Relaxed structures: InN

The amount of O in InN was varied, by putting it in place of one N atom in cells of 36, 16 and 8 atoms. In each cell the atoms and the lattice relaxed.

O substituting for N in InN (P63mc), 5.56% O, relaxed in r2SCAN (VASP):
{"group": "R3m", "cell": {"a": 10.67, "c": 17.234}, "sites": [["In", "3a", 0, 0, 0.0552], ["In", "3a", 0, 0, 0.3882], ["In", "3a", 0, 0, 0.726], ["In", "9b", 0.2189, 0.4377, 0.2211], ["In", "9b", 0.2219, 0.1109, 0.8884], ["In", "9b", 0.2221, 0.1111, 0.222], ["In", "18c", 0.0007, 0.334, 0.7222], ["N", "3a", 0, 0, 0.2625], ["N", "3a", 0, 0, 0.9285], ["N", "9b", 0.2213, 0.1106, 0.4296], ["N", "9b", 0.222, 0.111, 0.0959], ["N", "9b", 0.2222, 0.4443, 0.428], ["N", "18c", 0.0002, 0.3343, 0.2626], ["O", "3a", 0, 0, 0.5959]]}

O substituting for N in InN (P63mc), 5.56% O, relaxed in PBE (VASP):
{"group": "R3m", "cell": {"a": 10.766, "c": 17.421}, "sites": [["In", "3a", 0, 0, 0.0551], ["In", "3a", 0, 0, 0.3883], ["In", "3a", 0, 0, 0.7262], ["In", "9b", 0.2186, 0.4372, 0.2209], ["In", "9b", 0.2219, 0.1109, 0.8883], ["In", "9b", 0.222, 0.111, 0.2219], ["In", "18c", 0.0007, 0.3339, 0.7221], ["N", "3a", 0, 0, 0.2626], ["N", "3a", 0, 0, 0.9286], ["N", "9b", 0.2214, 0.1107, 0.4296], ["N", "9b", 0.222, 0.111, 0.096], ["N", "9b", 0.2221, 0.4443, 0.4282], ["N", "18c", 0.0001, 0.3342, 0.2627], ["O", "3a", 0, 0, 0.5959]]}

O substituting for N in InN (P63mc), 12.5% O, relaxed in r2SCAN (VASP):
16
Lattice="-3.5617 0.0005 -5.7698 3.5617 0.0005 -5.7698 3.5617 -6.1711 0.0005" pbc="T T T"
N 3.555 -4.112 -9.349
N 1.781 -1.027 -9.334
In 1.781 -5.146 -8.645
In -0.003 -2.05 -8.648
N 1.781 -5.15 -6.464
O 5.342 -5.149 -6.48
N -0.008 -2.054 -6.47
N 3.569 -2.054 -6.47
In 0.033 -4.09 -5.752
In 3.529 -4.09 -5.752
In 1.781 -1.077 -5.749
In -1.781 -1.032 -5.749
N 3.568 -4.113 -3.579
N 1.781 -1.021 -3.59
In 1.781 -5.143 -2.944
In 0.003 -2.051 -2.878

O substituting for N in InN (P63mc), 12.5% O, relaxed in PBE (VASP):
16
Lattice="-3.5941 0.0006 -5.8324 3.5941 0.0006 -5.8324 3.5941 -6.2281 0.0007" pbc="T T T"
N 3.588 -4.15 -9.451
N 1.797 -1.037 -9.438
In 1.797 -5.194 -8.739
In -0.003 -2.069 -8.74
N 1.797 -5.199 -6.537
O 5.391 -5.196 -6.55
N -0.008 -2.072 -6.541
N 3.602 -2.072 -6.541
In 0.037 -4.126 -5.812
In 3.557 -4.126 -5.812
In 1.797 -1.091 -5.807
In -1.797 -1.041 -5.811
N 3.601 -4.15 -3.618
N 1.797 -1.031 -3.628
In 1.797 -5.191 -2.978
In 0.003 -2.07 -2.908

O substituting for N in InN (P63mc), 25% O, relaxed in r2SCAN (VASP):
8
Lattice="3.5778 0 0 -1.7889 3.0985 0 0 0 11.568" pbc="T T T"
N 0 2.066 2.189
In 1.789 1.033 2.817
O 1.789 1.033 5.033
In 0 2.066 5.846
N 0 2.066 8.019
In 1.789 1.033 8.716
N 1.789 1.033 10.892
In 0 2.066 11.552

O substituting for N in InN (P63mc), 25% O, relaxed in PBE (VASP):
8
Lattice="3.6118 0 0 -1.8059 3.1279 0 0 0 11.6996" pbc="T T T"
N 0 2.085 2.209
In 1.806 1.043 2.844
O 1.806 1.043 5.09
In 0 2.085 5.921
N 0 2.085 8.113
In 1.806 1.043 8.817
N 1.806 1.043 11.013
In 0 2.085 11.683

O substituting for N in InN (P63mc), 25% O, relaxed in LDA (GPAW):
8
Lattice="3.5201 0 0 -1.7601 3.0485 0 0 0 11.398" pbc="T T T"
N 0 2.032 2.154
In 1.76 1.016 2.782
O 1.76 1.016 4.965
In 0 2.032 5.76
N 0 2.032 7.897
In 1.76 1.016 8.586
N 1.76 1.016 10.727
In 0 2.032 11.384
